Relaxed structures: Ti2WCuAl8

In Ti2WCuAl8, one Al atom in 24 (next to 6 Al, 2 Cu, 2 Ti and 2 W) was replaced by Si, Ge or Hg. All runs used one cell of 36 atoms, in which the atoms and the lattice relaxed.

Ti2WCuAl8 (Amm2), relaxed in r2SCAN:
{"group": "Amm2", "cell": {"a": 7.997, "b": 3.854, "c": 11.785}, "sites": [["Al", "2a", 0, 0, 0.5111], ["Al", "2b", 0.5, 0, 0.497], ["Al", "4c", 0.245, 0, 0.0033], ["Al", "4c", 0.2477, 0, 0.3257], ["Al", "4c", 0.2525, 0, 0.6687], ["Cu", "2a", 0, 0, 0.17], ["Ti", "2a", 0, 0, 0.8392], ["Ti", "2b", 0.5, 0, 0.8365], ["W", "2b", 0.5, 0, 0.1508]]}

Ti2WCuAl8 (Amm2), relaxed in PBEsol:
{"group": "Amm2", "cell": {"a": 7.974, "b": 3.845, "c": 11.781}, "sites": [["Al", "2a", 0, 0, 0.5107], ["Al", "2b", 0.5, 0, 0.4965], ["Al", "4c", 0.2447, 0, 0.0032], ["Al", "4c", 0.2482, 0, 0.3254], ["Al", "4c", 0.2524, 0, 0.6689], ["Cu", "2a", 0, 0, 0.1721], ["Ti", "2a", 0, 0, 0.8395], ["Ti", "2b", 0.5, 0, 0.8358], ["W", "2b", 0.5, 0, 0.1506]]}

Si substituting for Al (next to 6 Al, 2 Cu, 2 Ti and 2 W) in Ti2WCuAl8 (Amm2), 1 in 24, relaxed in r2SCAN:
36
Lattice="7.9794 0 -0.0057 -0.0042 -5.7835 5.8748 0.0042 -5.7835 -5.8748" pbc="T T T"
Ti 4.006 -5.783 -3.967
Ti 7.941 -5.783 -3.912
Al 1.984 -7.705 -3.835
Al 6.01 -7.708 -3.812
Al 1.984 -3.862 -3.835
Al 6.01 -3.859 -3.812
Cu 0.079 -7.787 -1.992
Al 2.003 -5.783 -1.986
Si 5.894 -5.783 -1.989
Cu 0.079 -3.78 -1.992
W 4.006 -7.662 -1.769
W 4.006 -3.905 -1.769
Al 7.945 -5.783 -0.193
Al 7.977 -9.658 -0.113
Al 6.025 -7.706 -0.055
Al 6.025 -3.861 -0.055
Al 7.977 -1.909 -0.113
Al 3.99 -9.636 0.019
Al 1.951 -7.719 -0.039
Al 1.951 -3.848 -0.039
Al 3.99 -1.931 0.019
Al 3.961 -5.783 0.066
Ti 3.996 -7.72 1.915
Ti 7.966 -7.706 1.863
Ti 7.966 -3.861 1.863
Ti 3.996 -3.847 1.915
Al 1.968 -5.783 2.036
Al 5.998 -5.783 2.035
Al 2.011 -7.704 3.887
Al 5.97 -7.703 3.891
Cu -0.003 -5.783 3.86
Al 2.011 -3.863 3.887
Al 5.97 -3.864 3.891
W 3.986 -5.783 4.091
Al 1.943 -5.783 5.84
Al 6.021 -5.783 5.836

Si substituting for Al (next to 6 Al, 2 Cu, 2 Ti and 2 W) in Ti2WCuAl8 (Amm2), 1 in 24, relaxed in PBEsol:
36
Lattice="7.9531 0 -0.0045 -0.0033 -5.7735 5.8706 0.0033 -5.7735 -5.8706" pbc="T T T"
Ti 3.994 -5.773 -3.962
Ti 7.913 -5.773 -3.918
Al 1.983 -7.69 -3.829
Al 5.985 -7.693 -3.808
Al 1.983 -3.857 -3.829
Al 5.985 -3.854 -3.808
Cu 0.066 -7.766 -2.016
Al 1.992 -5.773 -1.988
Si 5.88 -5.773 -1.995
Cu 0.066 -3.781 -2.016
W 3.993 -7.635 -1.764
W 3.993 -3.912 -1.764
Al 7.922 -5.773 -0.181
Al 7.952 -9.637 -0.11
Al 6.009 -7.689 -0.051
Al 6.009 -3.858 -0.051
Al 7.952 -1.91 -0.11
Al 3.977 -9.616 0.021
Al 1.942 -7.703 -0.036
Al 1.942 -3.844 -0.036
Al 3.977 -1.931 0.021
Al 3.951 -5.773 0.079
Ti 3.983 -7.707 1.923
Ti 7.941 -7.693 1.864
Ti 7.941 -3.854 1.864
Ti 3.983 -3.84 1.923
Al 1.965 -5.773 2.046
Al 5.976 -5.773 2.044
Cu -0.001 -5.773 3.842
Al 2.008 -7.697 3.883
Al 5.947 -7.696 3.887
Al 2.008 -3.85 3.883
Al 5.947 -3.851 3.887
W 3.974 -5.773 4.091
Al 1.936 -5.773 5.835
Al 6.004 -5.773 5.831

Ge substituting for Al (next to 6 Al, 2 Cu, 2 Ti and 2 W) in Ti2WCuAl8 (Amm2), 1 in 24, relaxed in r2SCAN:
36
Lattice="7.9913 0 -0.0066 -0.0049 -5.8162 5.8657 0.0049 -5.8162 -5.8657" pbc="T T T"
Al 1.95 -5.816 -5.855
Al 6.039 -5.816 -5.862
Ti 4.001 -5.816 -3.927
Al 1.992 -7.769 -3.791
Al 6.015 -7.785 -3.789
Ti 7.964 -5.816 -3.829
Al 1.992 -3.863 -3.791
Al 6.015 -3.847 -3.789
Al 2.089 -5.816 -1.973
Ge 5.841 -5.816 -1.978
Cu 0.109 -7.903 -1.948
Cu 0.109 -3.729 -1.948
W 3.994 -7.904 -1.769
W 3.994 -3.728 -1.769
Al 7.97 -5.816 -0.246
Al 7.991 -9.767 -0.078
Al 1.962 -7.792 -0.058
Al 6.024 -7.794 -0.071
Al 1.962 -3.84 -0.058
Al 6.024 -3.839 -0.071
Al 7.991 -1.866 -0.078
Al 3.961 -5.816 -0.042
Al 3.991 -9.731 0.068
Al 3.991 -1.901 0.068
Ti 7.977 -7.743 1.806
Ti 7.977 -3.89 1.806
Ti 4.001 -7.729 1.895
Ti 4.001 -3.903 1.895
Al 1.967 -5.816 1.963
Al 6.006 -5.816 1.964
Cu 7.983 -5.816 3.783
Al 1.986 -7.678 3.877
Al 5.999 -7.688 3.881
Al 1.986 -3.954 3.877
Al 5.999 -3.945 3.881
W 3.987 -5.816 4.09

Ge substituting for Al (next to 6 Al, 2 Cu, 2 Ti and 2 W) in Ti2WCuAl8 (Amm2), 1 in 24, relaxed in PBEsol:
36
Lattice="7.9663 0 -0.0075 -0.0056 -5.8033 5.863 0.0056 -5.8033 -5.863" pbc="T T T"
Al 6.023 -5.803 -5.856
Al 1.944 -5.803 -5.849
Ti 3.991 -5.803 -3.926
Al 1.992 -7.753 -3.785
Al 5.994 -7.768 -3.78
Ti 7.938 -5.803 -3.826
Al 1.992 -3.854 -3.785
Al 5.994 -3.838 -3.78
Cu 0.1 -7.884 -1.968
Al 2.092 -5.803 -1.977
Ge 5.808 -5.803 -1.982
Cu 0.1 -3.722 -1.968
W 3.981 -7.889 -1.764
W 3.981 -3.717 -1.764
Al 7.943 -5.803 -0.255
Al 0 -9.745 -0.065
Al 1.952 -7.776 -0.057
Al 6.009 -7.776 -0.071
Al 1.952 -3.831 -0.057
Al 6.009 -3.831 -0.071
Al 0 -1.861 -0.065
Al 3.95 -5.803 -0.037
Al 3.979 -9.71 0.073
Al 3.979 -1.896 0.073
Ti 7.952 -7.726 1.801
Ti 7.952 -3.88 1.801
Ti 3.989 -7.711 1.901
Ti 3.989 -3.896 1.901
Al 1.966 -5.803 1.965
Al 5.984 -5.803 1.964
Cu 7.96 -5.803 3.754
Al 1.977 -7.66 3.872
Al 5.983 -7.668 3.876
Al 1.977 -3.947 3.872
Al 5.983 -3.939 3.876
W 3.975 -5.803 4.09

Hg substituting for Al (next to 6 Al, 2 Cu, 2 Ti and 2 W) in Ti2WCuAl8 (Amm2), 1 in 24, relaxed in r2SCAN:
36
Lattice="8.0486 0 -0.0118 -0.0088 -5.8136 5.8791 0.0088 -5.8136 -5.8791" pbc="T T T"
Ti 0.051 -5.814 -3.999
Ti 3.989 -5.814 -3.948
Al 1.997 -7.766 -3.819
Al 6.055 -7.77 -3.825
Al 1.997 -3.862 -3.819
Al 6.055 -3.858 -3.825
Cu 0.081 -7.819 -1.987
Al 2.088 -5.814 -1.98
Hg 6.085 -5.814 -1.978
Cu 0.081 -3.808 -1.987
W 3.997 -7.873 -1.775
W 3.997 -3.755 -1.775
Al 8.037 -9.707 -0.141
Al 1.97 -7.764 -0.053
Al 0.034 -5.814 -0.132
Al 1.97 -3.863 -0.053
Al 8.037 -1.921 -0.141
Al 6.061 -7.785 -0.047
Al 4.003 -5.814 -0.023
Al 6.061 -3.842 -0.047
Al 4.016 -9.714 0.059
Al 4.016 -1.913 0.059
Ti 4.012 -7.736 1.909
Ti 8.038 -7.745 1.855
Ti 4.012 -3.891 1.909
Ti 8.038 -3.882 1.855
Al 1.988 -5.814 2.023
Al 6.038 -5.814 2.014
Cu 8.03 -5.814 3.847
Al 2.013 -7.718 3.886
Al 6.001 -7.718 3.888
Al 2.013 -3.91 3.886
Al 6.001 -3.909 3.888
W 4.006 -5.814 4.109
Al 1.96 -5.814 5.844
Al 6.055 -5.814 5.861

Hg substituting for Al (next to 6 Al, 2 Cu, 2 Ti and 2 W) in Ti2WCuAl8 (Amm2), 1 in 24, relaxed in PBEsol:
36
Lattice="8.0242 0 -0.0128 -0.0094 -5.7944 5.8794 0.0094 -5.7944 -5.8794" pbc="T T T"
Ti 0.052 -5.794 -3.996
Ti 3.976 -5.794 -3.944
Al 1.996 -7.741 -3.814
Al 6.034 -7.742 -3.817
Al 1.996 -3.848 -3.814
Al 6.034 -3.847 -3.817
Cu 0.071 -7.789 -2.012
Al 2.086 -5.794 -1.982
Hg 6.057 -5.794 -1.977
Cu 0.071 -3.799 -2.012
W 3.986 -7.852 -1.773
W 3.986 -3.737 -1.773
Al 8.014 -9.676 -0.136
Al 1.961 -7.739 -0.053
Al 0.031 -5.794 -0.132
Al 1.961 -3.85 -0.053
Al 8.014 -1.913 -0.136
Al 6.046 -7.758 -0.046
Al 3.996 -5.794 -0.022
Al 6.046 -3.831 -0.046
Al 4.004 -9.683 0.066
Al 4.004 -1.905 0.066
Ti 8.015 -7.719 1.85
Ti 8.015 -3.87 1.85
Ti 4 -7.71 1.917
Ti 4 -3.879 1.917
Al 1.987 -5.794 2.022
Al 6.017 -5.794 2.011
Cu 8.005 -5.794 3.816
Al 2.003 -7.689 3.884
Al 5.987 -7.689 3.886
Al 2.003 -3.9 3.884
Al 5.987 -3.9 3.886
W 3.996 -5.794 4.111
Al 1.951 -5.794 5.846
Al 6.039 -5.794 5.867
